Relaxed structures: Y5As3

In Y5As3, one As atom in 18 was replaced by Si or Pb. All runs used one cell of 48 atoms, in which the atoms and the lattice relaxed.

Y5As3 (P-31m), relaxed in r2SCAN:
{"group": "P-31m", "cell": {"a": 8.503, "c": 6.122}, "sites": [["As", "6k", 0, 0.385, 0.7501], ["Y", "2c", "1/3", "2/3", 0], ["Y", "2d", "1/3", "2/3", 0.5], ["Y", "6k", 0, 0.2514, 0.2499]]}

Y5As3 (P-31m), relaxed in PBEsol:
{"group": "P-31m", "cell": {"a": 8.412, "c": 6.028}, "sites": [["As", "6k", 0, 0.3866, 0.2498], ["Y", "2c", "1/3", "2/3", 0], ["Y", "2d", "1/3", "2/3", 0.5], ["Y", "6k", 0, 0.251, 0.7501]]}

Y5As3 (P-31m), relaxed in HSE06:
{"group": "P-31m", "cell": {"a": 8.463, "c": 6.133}, "sites": [["As", "6k", 0, 0.3871, 0.7501], ["Y", "2c", "1/3", "2/3", 0], ["Y", "2d", "1/3", "2/3", 0.5], ["Y", "6k", 0, 0.2509, 0.2499]]}

Y5As3 (P-31m), relaxed in HSE03:
{"group": "P-31m", "cell": {"a": 8.472, "c": 6.134}, "sites": [["As", "6k", 0, 0.387, 0.2499], ["Y", "2c", "1/3", "2/3", 0], ["Y", "2d", "1/3", "2/3", 0.5], ["Y", "6k", 0, 0.2508, 0.7501]]}

Si substituting for As in Y5As3 (P-31m), 1 in 18, relaxed in r2SCAN:
48
Lattice="-4.2541 7.349 6.1413 -4.2541 -7.349 6.1413 8.5087 0 6.1417" pbc="T T T"
As -1.638 -2.834 4.608
Y 1.066 -1.847 4.614
Y -2.139 0 4.607
As 3.274 0 4.617
Y 1.066 1.847 4.614
As -1.638 2.834 4.608
Y 4.25 -2.452 6.147
Y 4.25 2.452 6.147
As -2.614 -4.516 7.677
As 1.635 -2.833 7.674
Y -1.068 -1.852 7.673
As -3.273 0 7.662
Y 2.139 0 7.683
As 5.228 0 7.689
Y -1.068 1.852 7.673
As 1.635 2.833 7.674
As -2.614 4.516 7.677
Y 0.012 -4.926 9.212
Y 4.252 -2.458 9.215
Y -4.26 -2.444 9.206
Y -4.26 2.444 9.206
Y 4.252 2.458 9.215
Y 0.012 4.926 9.212
As -1.635 -2.837 10.732
Y -7.441 -1.842 10.742
Y 1.071 -1.847 10.747
As -5.228 0 10.743
As 3.279 0 10.742
Y -7.441 1.842 10.742
Y 1.071 1.847 10.747
As -1.635 2.837 10.732
As 2.617 -4.516 10.764
Y -2.125 0 10.763
As 2.617 4.516 10.764
Y 4.251 -2.452 12.281
Y -4.242 -2.423 12.283
Y -4.242 2.423 12.283
Y 4.251 2.452 12.281
Y 3.186 -5.502 13.82
As 1.637 -2.831 13.819
Y -1.076 -1.818 13.818
Y -6.375 0 13.818
Si -3.3 0 13.818
Y 2.146 0 13.812
Y -1.076 1.818 13.818
As 1.637 2.831 13.819
Y 3.186 5.502 13.82
Y -2.13 0 16.874

Si substituting for As in Y5As3 (P-31m), 1 in 18, relaxed in PBEsol:
48
Lattice="-4.2086 7.276 6.0436 -4.2086 -7.276 6.0436 8.4178 0 6.044" pbc="T T T"
Y 2.104 0 1.512
As -1.627 -2.816 4.533
Y 1.054 -1.825 4.54
Y -2.113 0 4.533
As 3.255 0 4.537
Y 1.054 1.825 4.54
As -1.627 2.816 4.533
Y 4.205 -2.427 6.049
Y 4.205 2.427 6.049
As -3.252 0 7.542
As -2.58 -4.46 7.555
As 1.625 -2.816 7.552
Y -1.055 -1.828 7.55
Y 2.112 0 7.561
As 5.159 0 7.564
Y -1.055 1.828 7.55
As 1.625 2.816 7.552
As -2.58 4.46 7.555
Y 0.01 -4.868 9.066
Y -4.213 -2.419 9.061
Y 4.206 -2.433 9.068
Y -4.213 2.419 9.061
Y 4.206 2.433 9.068
Y 0.01 4.868 9.066
As 2.583 -4.461 10.591
As -1.625 -2.818 10.565
Y -7.362 -1.82 10.573
Y 1.058 -1.825 10.576
As -5.158 0 10.579
Y -2.1 0 10.585
As 3.257 0 10.573
Y -7.362 1.82 10.573
Y 1.058 1.825 10.576
As -1.625 2.818 10.565
As 2.583 4.461 10.591
Y -4.2 -2.407 12.087
Y 4.208 -2.427 12.086
Y -4.2 2.407 12.087
Y 4.208 2.427 12.086
Y 3.153 -5.45 13.601
As 1.627 -2.815 13.598
Y -1.062 -1.799 13.597
Si -3.277 0 13.598
Y 2.118 0 13.592
Y -1.062 1.799 13.597
As 1.627 2.815 13.598
Y 3.153 5.45 13.601
Y -2.104 0 16.613

Si substituting for As in Y5As3 (P-31m), 1 in 18, relaxed in HSE06:
48
Lattice="-4.2368 7.3151 6.1517 -4.2368 -7.3151 6.1517 8.4742 0 6.1522" pbc="T T T"
Y 2.116 0 1.539
As -1.64 -2.836 4.62
Y 1.059 -1.835 4.624
Y -2.126 0 4.616
As 3.277 0 4.63
Y 1.059 1.835 4.624
As -1.64 2.836 4.62
Y 4.235 -2.443 6.156
Y 4.235 2.443 6.156
Y -5.298 -5.481 7.694
As -2.594 -4.479 7.691
As 1.637 -2.833 7.685
Y -1.06 -1.84 7.683
As -3.277 0 7.672
Y 2.128 0 7.694
As 5.187 0 7.704
Y -1.06 1.84 7.683
As 1.637 2.833 7.685
As -2.594 4.479 7.691
Y -5.298 5.481 7.694
Y 0.014 -4.908 9.227
Y -4.246 -2.43 9.223
Y 4.235 -2.449 9.23
Y -4.246 2.43 9.223
Y 4.235 2.449 9.23
Y 0.014 4.908 9.227
As -1.637 -2.839 10.745
As -1.637 2.839 10.745
As 2.597 -4.48 10.784
Y 1.064 -1.834 10.763
As -5.191 0 10.761
Y -2.109 0 10.775
As 3.284 0 10.756
Y 1.064 1.834 10.763
As 2.597 4.48 10.784
Y -4.223 -2.407 12.304
Y 4.231 -2.439 12.303
Y -4.223 2.407 12.304
Y 4.231 2.439 12.303
As 1.639 -2.833 13.843
Y -1.066 -1.804 13.841
Si -3.302 0 13.842
Y 2.132 0 13.838
Y -1.066 1.804 13.841
As 1.639 2.833 13.843
Y 1.06 -1.83 16.913
Y -2.114 0 16.907
Y 1.06 1.83 16.913

Pb substituting for As in Y5As3 (P-31m), 1 in 18, relaxed in r2SCAN:
48
Lattice="-4.2647 7.3965 6.1523 -4.2647 -7.3965 6.1523 8.5287 0 6.1518" pbc="T T T"
Y 2.032 0 1.535
As -1.644 -2.836 4.585
Y 1.072 -1.846 4.624
Y -2.148 0 4.604
As 3.288 0 4.607
Y 1.072 1.846 4.624
As -1.644 2.836 4.585
Y 6.422 0 4.672
Y -0.034 -4.854 6.129
Y -4.246 -2.458 6.146
Y -4.246 2.458 6.146
Y -0.034 4.854 6.129
Y 4.263 -2.443 6.16
Y 4.263 2.443 6.16
As -2.637 -4.541 7.684
As 1.643 -2.838 7.692
Y -1.069 -1.843 7.674
As -3.282 0 7.683
Y 2.144 0 7.713
As 5.254 0 7.692
Y -1.069 1.843 7.674
As 1.643 2.838 7.692
As -2.637 4.541 7.684
Y -4.25 -2.451 9.218
Y 4.262 -2.45 9.23
Y 4.262 2.45 9.23
Y -4.25 2.451 9.218
Y -0.029 -4.851 9.253
Y -0.029 4.851 9.253
Y -2.116 0 10.716
As 2.629 -4.542 10.779
As -1.645 -2.841 10.79
Y -7.448 -1.863 10.757
Y 1.082 -1.857 10.767
As -5.243 0 10.768
As 3.282 0 10.774
Y -7.448 1.863 10.757
Y 1.082 1.857 10.767
As -1.645 2.841 10.79
As 2.629 4.542 10.779
As 1.667 -2.853 13.846
Y -1.027 -1.904 13.839
Pb -3.337 0 13.848
Y 2.155 0 13.822
Y -1.027 1.904 13.839
As 1.667 2.853 13.846
Y 3.177 -5.52 13.856
Y 3.177 5.52 13.856

Pb substituting for As in Y5As3 (P-31m), 1 in 18, relaxed in PBEsol:
48
Lattice="-4.2193 7.3202 6.0567 -4.2193 -7.3202 6.0567 8.4376 0 6.056" pbc="T T T"
Y 2.004 0 1.509
As -1.634 -2.817 4.508
Y 1.06 -1.824 4.548
Y -2.122 0 4.53
As 3.271 0 4.524
Y 1.06 1.824 4.548
As -1.634 2.817 4.508
Y 6.357 0 4.604
Y -0.037 -4.799 6.034
Y -0.037 4.799 6.034
Y -4.2 -2.434 6.05
Y 4.22 -2.417 6.063
Y -4.2 2.434 6.05
Y 4.22 2.417 6.063
As -2.603 -4.482 7.568
As 1.633 -2.82 7.57
Y -1.056 -1.819 7.556
As -3.262 0 7.562
Y 2.116 0 7.59
As 5.183 0 7.574
Y -1.056 1.819 7.556
As 1.633 2.82 7.57
As -2.603 4.482 7.568
Y -0.03 -4.794 9.11
Y -4.204 -2.425 9.077
Y 4.216 -2.424 9.086
Y -4.204 2.425 9.077
Y 4.216 2.424 9.086
Y -0.03 4.794 9.11
Y -2.092 0 10.546
As 2.594 -4.484 10.61
As -1.636 -2.821 10.629
Y -7.371 -1.842 10.591
Y 1.067 -1.834 10.603
As -5.172 0 10.61
As 3.259 0 10.607
Y -7.371 1.842 10.591
Y 1.067 1.834 10.603
As -1.636 2.821 10.629
As 2.594 4.484 10.61
Y 3.146 -5.466 13.638
As 1.656 -2.835 13.629
Y -1.013 -1.884 13.627
Pb -3.314 0 13.633
Y 2.128 0 13.61
Y -1.013 1.884 13.627
As 1.656 2.835 13.629
Y 3.146 5.466 13.638

Pb substituting for As in Y5As3 (P-31m), 1 in 18, relaxed in HSE06:
48
Lattice="-4.2469 7.363 6.1628 -4.2469 -7.363 6.1628 8.4928 0 6.1622" pbc="T T T"
Y 2.018 0 1.539
As -1.646 -2.839 4.583
Y 1.065 -1.833 4.631
Y -2.137 0 4.61
As 3.292 0 4.604
Y 1.065 1.833 4.631
As -1.646 2.839 4.583
Y 6.401 0 4.681
Y -0.038 -4.825 6.141
Y -0.038 4.825 6.141
Y -4.223 -2.444 6.157
Y 4.243 -2.427 6.168
Y -4.223 2.444 6.157
Y 4.243 2.427 6.168
As -2.62 -4.508 7.693
As 1.646 -2.841 7.71
Y 7.412 -1.864 7.721
Y -1.061 -1.829 7.684
As -3.284 0 7.704
Y 2.129 0 7.731
As 5.215 0 7.695
Y -1.061 1.829 7.684
Y 7.412 1.864 7.721
As 1.646 2.841 7.71
As -2.62 4.508 7.693
Y -4.226 -2.438 9.236
Y 4.241 -2.432 9.245
Y -4.226 2.438 9.236
Y 4.241 2.432 9.245
Y -0.034 -4.82 9.268
Y -0.034 4.82 9.268
Y -2.102 0 10.732
As 2.609 -4.504 10.797
As -1.648 -2.843 10.82
Y -7.419 -1.85 10.778
Y 1.075 -1.844 10.783
As -5.202 0 10.793
As 3.282 0 10.8
Y 1.075 1.844 10.783
Y -7.419 1.85 10.778
As -1.648 2.843 10.82
As 2.609 4.504 10.797
Y 2.142 0 13.839
As 1.668 -2.857 13.872
Y -1.018 -1.89 13.86
Pb -3.336 0 13.874
Y -1.018 1.89 13.86
As 1.668 2.857 13.872

Pb substituting for As in Y5As3 (P-31m), 1 in 18, relaxed in HSE03:
48
Lattice="-4.2509 7.371 6.1645 -4.2509 -7.371 6.1645 8.5007 0 6.1637" pbc="T T T"
Y 2.02 0 1.538
As -1.647 -2.841 4.588
Y 1.066 -1.835 4.632
Y -2.138 0 4.612
As 3.294 0 4.61
Y 1.066 1.835 4.632
As -1.647 2.841 4.588
Y 6.406 0 4.681
Y -0.036 -4.834 6.142
Y -0.036 4.834 6.142
Y -4.23 -2.449 6.159
Y 4.249 -2.432 6.171
Y -4.23 2.449 6.159
Y 4.249 2.432 6.171
As -2.622 -4.512 7.698
As 1.647 -2.843 7.709
Y 7.419 -1.866 7.721
Y -1.063 -1.831 7.688
As -3.287 0 7.702
Y 2.131 0 7.729
As 5.22 0 7.702
Y -1.063 1.831 7.688
Y 7.419 1.866 7.721
As 1.647 2.843 7.709
As -2.622 4.512 7.698
Y -4.233 -2.442 9.237
Y 4.246 -2.438 9.248
Y -4.233 2.442 9.237
Y 4.246 2.438 9.248
Y -0.031 -4.828 9.271
Y -0.031 4.828 9.271
Y -2.105 0 10.738
As 2.612 -4.511 10.8
As -1.649 -2.845 10.819
Y -7.427 -1.852 10.779
Y 1.075 -1.846 10.788
As -5.209 0 10.793
As 3.286 0 10.799
Y 1.075 1.846 10.788
Y -7.427 1.852 10.779
As -1.649 2.845 10.819
As 2.612 4.511 10.8
Y 2.143 0 13.847
As 1.669 -2.858 13.874
Y -1.019 -1.893 13.865
Pb -3.338 0 13.877
Y -1.019 1.893 13.865
As 1.669 2.858 13.874
